TaCoIr (Pmmm)

This crystal was modelled from TaIr2 (Cmmm) by making a 1 + 1 superlattice of Ir and Co (100) planes.

The geometry is from r2SCAN (VASP, 450 eV cutoff) under symmetry constraints. Single-point runs followed with SG4 (VASP). Values from PBEsol (VASP) and the machine-learned potential PET-OMat-S follow a separate relaxation.

Computing times, on virtual CPUs of a shared AMD EPYC server
Method | k-points | One run
r2SCAN (VASP) | 9×9×3 | not given
r2SCAN (GPAW) | 9×9×3 | 14 min on 8 CPUs
PBEsol (VASP) | 9×9×3 | not given
SG4 (VASP) | 9×9×3 | not given
PET-OMat-S | n/a | under 1 s on 1 CPU
One run is the wall time to compute the 12-atom cell from scratch, at fixed geometry with those k-points, plus any analysis of its bands, orbitals and charges, which differs between methods.

The properties listed below are for a state with no moment on Co. SG4 is a GGA for solids, built on the semiclassical atom's expansion to fourth order. The density of states is a broadened average over interpolated bands, and can be 20% or more from the value at the Fermi level itself.

Property | Method and value
Formation energy (eV/atom) | r2SCAN gives −0.400, PBEsol gives −0.454, PET-OMat-S gives −0.431
Volume per atom (Å³) | r2SCAN gives 14.00, PBEsol gives 13.79, PET-OMat-S gives 14.27
Bulk modulus (GPa) | PET-OMat-S gives 254
Density of states within 0.4 eV of E_F (states/eV per atom) | r2SCAN gives 0.57, PBEsol gives 0.62, SG4 gives 0.62

It has no band gap in r2SCAN, and the states at the Fermi level are mainly Co d and Ir d.

At 0 K, PET-OMat-S finds no imaginary vibration in a supercell of 48 atoms.

The crystal is orthorhombic (Pmmm). Its primitive cell in POSCAR format:
TaCoIr
1.0
-3.7738 0 0
0 0 -3.7786
0 -11.7834 0
Ta Co Ir
4 4 4
Direct
0 0 0.6584
0 0.5 0.1509
0 0 0.3416
0 0.5 0.8491
0 0 0
0.5 0 0.5
0.5 0 0.8394
0.5 0 0.1606
0 0.5 0.5
0.5 0.5 0
0.5 0.5 0.3311
0.5 0.5 0.6689